Relaxed structures: NbSb2

In NbSb2, every Nb atom was replaced by K, Ta or W. Each began in the structure of NbSb2, and the atoms and the lattice relaxed within its symmetry.

KSb2 (C2/m), unstable to distortion according to a learned potential, relaxed in r2SCAN (VASP):
{"group": "C2/m", "cell": {"a": 9.595, "b": 4.16, "c": 5.673, "beta": 98.31}, "sites": [["K", "2c", 0, 0, 0.5], ["Sb", "4i", 0.1724, 0.5, 0.0904]]}

KSb2 (C2/m), unstable to distortion according to a learned potential, relaxed in PBEsol (VASP):
{"group": "C2/m", "cell": {"a": 9.263, "b": 4.124, "c": 5.708, "beta": 98.87}, "sites": [["K", "2c", 0, 0, 0.5], ["Sb", "4i", 0.1666, 0.5, 0.09]]}

TaSb2 (C2/m), relaxed in r2SCAN (VASP):
{"group": "C2/m", "cell": {"a": 10.28, "b": 3.691, "c": 8.359, "beta": 120.48}, "sites": [["Sb", "4i", 0.0952, 0.5, 0.8898], ["Sb", "4i", 0.1484, 0, 0.5348], ["Ta", "4i", 0.151, 0, 0.1893]]}

WSb2 (C2/m), relaxed in r2SCAN (VASP):
{"group": "C2/m", "cell": {"a": 10.04, "b": 3.609, "c": 8.229, "beta": 119.9}, "sites": [["Sb", "4i", 0.0964, 0.5, 0.8912], ["Sb", "4i", 0.1516, 0, 0.5399], ["W", "4i", 0.1486, 0, 0.1962]]}

WSb2 (C2/m), relaxed in PBEsol (VASP):
{"group": "C2/m", "cell": {"a": 10.012, "b": 3.566, "c": 8.143, "beta": 119.67}, "sites": [["Sb", "4i", 0.0969, 0.5, 0.8881], ["Sb", "4i", 0.1518, 0, 0.5413], ["W", "4i", 0.1469, 0, 0.1938]]}

WSb2 (C2/m), held on the lattice of NbSb2, relaxed in r2SCAN (VASP):
{"group": "C2/m", "cell": {"a": 10.286, "b": 3.674, "c": 8.397, "beta": 120.07}, "sites": [["Sb", "4i", 0.0955, 0.5, 0.8948], ["Sb", "4i", 0.1534, 0, 0.5413], ["W", "4i", 0.1461, 0, 0.1963]]}

WSb2 (C2/m), held on the lattice of NbSb2, relaxed in PBEsol (VASP):
{"group": "C2/m", "cell": {"a": 10.231, "b": 3.614, "c": 8.307, "beta": 120.04}, "sites": [["Sb", "4i", 0.0963, 0.5, 0.8916], ["Sb", "4i", 0.153, 0, 0.5418], ["W", "4i", 0.1454, 0, 0.1943]]}
